Orthorhombic Y3NiGe2 from first principles

The starting structure is Materials Project mp-1207820.

VASP relaxed the atoms and the lattice in PBE, with PBE PAW potentials (Ni_pv, Ge_d, Y_sv), a 520 eV cutoff, Gaussian smearing of 0.1 eV and 2×6×3 k-points along the computed cell's own vectors. The spins are collinear and spin–orbit coupling is left out, so no moment has an orbital part. An atom's moment is the part within a sphere round it, so the atoms' moments needn't add up to the cell's. In a test, a search of spin orders like the one below ended with antiparallel spins for three in four known antiferromagnets, and with parallel ones for seven in eight ferromagnets.

Computing times, on virtual CPUs of a shared Intel Xeon server
Method | k-points | Work | Runs | Total CPU time
PBE (VASP) | 2×6×3 | 1 cell of 24 atoms, relaxed | 6 | 15 h
A total includes any relaxation, mostly from another method's geometry, and further runs for band edges, spin states, other properties or references, whose cells and meshes can differ.

The PBE formation energy is against the pure elements, each relaxed by the same method, and has no fitted corrections. In a test on known compounds, such values lay typically 0.05 eV per atom from measured enthalpies, and over 0.18 in one case of ten. It doesn't show whether the crystal is stable against other compounds.

The crystal is orthorhombic (Pnma). Its 24-atom cell in extended XYZ format, in Å:
24
Lattice="11.3962 0 0 0 4.1629 0 0 0 11.3521" pbc="T T T"
Ni 1.479 1.041 1.493
Ni 9.917 3.122 9.859
Ni 4.219 3.122 7.169
Ni 7.177 1.041 4.183
Ge 5.48 1.041 7.801
Ge 5.916 3.122 3.551
Ge 0.218 3.122 2.125
Ge 11.178 1.041 9.227
Ge 3.5 1.041 0.034
Ge 7.896 3.122 11.319
Ge 2.198 3.122 5.71
Ge 9.198 1.041 5.642
Y 0.654 1.041 4.226
Y 10.743 3.122 7.126
Y 5.045 3.122 9.902
Y 6.352 1.041 1.45
Y 2.488 1.041 7.907
Y 8.909 3.122 3.445
Y 3.21 3.122 2.231
Y 8.186 1.041 9.122
Y 4.349 1.041 5.014
Y 7.048 3.122 6.338
Y 1.35 3.122 10.69
Y 10.047 1.041 0.662

Spin moments in μB, in the same order of atoms:
PBE: 0.02 −0.02 0.02 −0.02 0.00 0.00 0.00 0.00 0.00 0.00 0.00 0.00 0.02 −0.02 0.02 −0.02 0.06 −0.06 0.06 −0.06 0.04 −0.04 0.04 −0.04

Property | Method and value
Net spin moment of the 24-atom cell | PBE gives 0.00 μB
Formation energy | PBE gives −0.821 eV/atom
Volume | PBE gives 22.44 Å³ per atom

In PBE the state given has no atom with a moment of 0.1 μB or more, and no gap or one of under 0.1 eV. Its spins started with sizes of 1.5 μB on Ni. The crystal was first relaxed from a start with parallel spins, and two other patterns of signs were then tried at that geometry. The lower lay 1 meV per atom of Ni below the first state, so it was relaxed in its turn and is the one given. The first had no atom with a moment of 0.1 μB or more, with a net moment of 0.51 μB for this cell. So small a difference leaves the true order open. The relaxation kept the symmetry of the atoms and their starting spins. Any distortions of under 0.02 Å were then averaged out.